Sn2SiGe3 (I-4m2)

The starting structure is that of Ge (Fd-3m), with 1/3 of the Ge replaced by Sn and 1/6 of the Ge replaced by Si in one ordered arrangement.

Structure relaxed by r2SCAN in our DFT code. Also run on that structure: the hybrid HSE06 (our DFT code). Relaxed separately: PBEsol (our DFT code) and the machine-learned potential PET-OMat-S.

Computing times, on virtual CPUs of a shared AMD EPYC server
Method | k-points | One run
r2SCAN (our DFT code) | 9×9×9 | 72 s on 1 CPU
r2SCAN (VASP) | 9×9×9 | not given
PBEsol (our DFT code) | 9×9×9 | 55 s on 1 CPU
r2SCAN+D3(BJ) (VASP) | 9×9×9 | not given
MGGAC (VASP) | 9×9×9 | not given
HSE06 (our DFT code) | 5×5×5 | 54 s on 2 CPUs
PET-OMat-S | n/a | under 1 s on 1 CPU
One run is the wall time to compute the 6-atom cell from scratch, at fixed geometry with those k-points, plus any analysis of its bands, orbitals and charges, which differs between methods.

The hardness isn't simulated, but is estimated as 0.151 times the shear modulus, by Teter's empirical rule. In tests on known covalent crystals, that was typically within 20% of the measured hardness, and at times 50% off. It leaves out the hardening of real samples by alloying, dopants and other defects. The density of states is a broadened average over interpolated bands, and can be 20% or more from the value at the Fermi level itself.

Band gap (eV): r2SCAN gives 0.08, HSE06 gives 0.39, PBEsol gives 0.00
Formation energy (eV/atom): r2SCAN gives 0.069, PBEsol gives 0.064, PET-OMat-S gives 0.070
Volume per atom (Å³): r2SCAN gives 26.07, PBEsol gives 25.93, PET-OMat-S gives 27.07
Bulk modulus (GPa): PBEsol gives 60, PET-OMat-S gives 51
Vickers hardness estimate (GPa): PBEsol gives 5.5, PET-OMat-S gives 5.1
Density of states at E_F (states/eV per atom): PBEsol gives 0.04

The r2SCAN gap is so narrow that the bands may be crossed or inverted. MGGAC in the program VASP disagrees on the band gap, giving 0.83 eV.

At 0 K, PBEsol finds no imaginary vibration at the zone centre. In r2SCAN it is unstable against its elements.

data_Sn2SiGe3
_symmetry_space_group_name_H-M 'I-4m2'
_symmetry_Int_Tables_number 119
_cell_length_a 4.184
_cell_length_b 4.184
_cell_length_c 17.87
_cell_angle_alpha 90
_cell_angle_beta 90
_cell_angle_gamma 90
loop_
_atom_site_label
_atom_site_fract_x
_atom_site_fract_y
_atom_site_fract_z
Si1 0 0 0
Ge1 0 0.5 0.0733
Ge2 0.5 0 0.25
Sn1 0 0 0.3379